Relaxed structures: Al2AsSb

Films of Al2AsSb with (11-20) faces were cut to different thicknesses. Each has the bulk's composition, and bare surfaces. Indices refer to the conventional cell of the ordered crystal (R3m). On the cubic axes of the simpler crystal in which As and Sb aren't told apart, (11-20) is of the type {110}. The in-plane lattice was held at the bulk's, and all atoms relaxed.

The (11-20) surface of Al2AsSb (R3m), 6.2 Å film, relaxed in LDA (GPAW):
12
Lattice="7.1993 -0.0008 0 -2.3892 6.7756 0 0 0 17.1618" pbc="T T F"
Sb 1.234 4.179 6.155
As 6.016 0.863 6.389
Al 1.473 6.675 6.881
Al -1.075 3.216 6.988
Al 6.886 0.115 8.581
Sb 2.195 0.98 8.581
Al 2.251 3.621 8.581
As 4.627 4.374 8.581
Al -1.075 3.216 10.174
Al 1.473 6.675 10.281
As 6.016 0.863 10.773
Sb 1.234 4.179 11.007

The (11-20) surface of Al2AsSb (R3m), 10.4 Å film, relaxed in LDA (GPAW):
20
Lattice="7.1993 -0.0008 0 -2.3892 6.7756 0 0 0 21.3236" pbc="T T F"
Sb 1.257 4.148 6.096
As 6.064 0.844 6.471
Al 1.549 6.594 6.939
Al -0.967 3.178 7.13
Al 2.36 3.531 8.434
Al 6.989 0.043 8.59
Sb 2.269 0.925 8.555
As 4.686 4.325 8.635
Al 3.609 0.118 10.662
As 5.929 0.91 10.662
Al 5.799 3.412 10.662
Sb 1.126 4.274 10.662
Al 6.989 0.043 12.734
As 4.686 4.325 12.689
Sb 2.269 0.925 12.769
Al 2.36 3.531 12.89
Al -0.967 3.178 14.194
Al 1.549 6.594 14.385
As 6.064 0.844 14.852
Sb 1.257 4.148 15.227

The (11-20) surface of Al2AsSb (R3m), 14.6 Å film, relaxed in LDA (GPAW):
28
Lattice="7.1993 -0.0008 0 -2.3892 6.7756 0 0 0 25.4855" pbc="T T F"
Sb 1.272 4.136 6.064
As 6.094 0.831 6.52
Al 1.573 6.569 6.944
Al -0.93 3.172 7.163
Al 2.399 3.51 8.384
Al 7.021 0.021 8.633
Sb 2.298 0.91 8.555
As 4.717 4.302 8.685
Sb 1.142 4.259 10.585
Al 3.638 0.089 10.652
As 5.947 0.895 10.703
Al 5.835 3.393 10.72
Al 7.03 0.011 12.743
Sb 2.315 0.877 12.743
Al 2.416 3.473 12.743
As 4.728 4.292 12.743
Al 3.638 0.089 14.833
As 5.947 0.895 14.782
Al 5.835 3.393 14.766
Sb 1.142 4.259 14.9
As 4.717 4.302 16.801
Al 7.021 0.021 16.853
Sb 2.298 0.91 16.93
Al 2.399 3.51 17.101
Al -0.93 3.172 18.322
Al 1.573 6.569 18.542
As 6.094 0.831 18.966
Sb 1.272 4.136 19.422

The (11-20) surface of Al2AsSb (R3m), 18.7 Å film, relaxed in LDA (GPAW):
36
Lattice="7.1993 -0.0008 0 -2.3892 6.7756 0 0 0 29.6473" pbc="T T F"
Sb 1.283 4.13 6.053
As 6.113 0.824 6.551
Al 1.59 6.556 6.951
Al -0.907 3.169 7.186
Al 2.419 3.502 8.367
Sb 2.314 0.903 8.557
Al 7.039 0.013 8.664
As 4.733 4.292 8.71
Sb 1.154 4.249 10.56
Al 3.652 0.079 10.654
As 5.961 0.885 10.738
Al 5.849 3.384 10.751
Sb 2.33 0.867 12.742
Al 2.438 3.459 12.7
As 4.747 4.277 12.785
Al 4.657 6.773 12.779
Al 3.653 0.067 14.824
As 5.953 0.887 14.824
Al 5.854 3.381 14.824
Sb 1.143 4.253 14.824
Sb 2.33 0.867 16.905
Al 2.438 3.459 16.947
As 4.747 4.277 16.862
Al 4.657 6.773 16.869
As 5.961 0.885 18.909
Al 5.849 3.384 18.897
Al 3.652 0.079 18.994
Sb 1.154 4.249 19.087
As 4.733 4.292 20.937
Al 7.039 0.013 20.983
Sb 2.314 0.903 21.09
Al 2.419 3.502 21.281
Al -0.907 3.169 22.462
Al 1.59 6.556 22.697
As 6.113 0.824 23.096
Sb 1.283 4.13 23.594
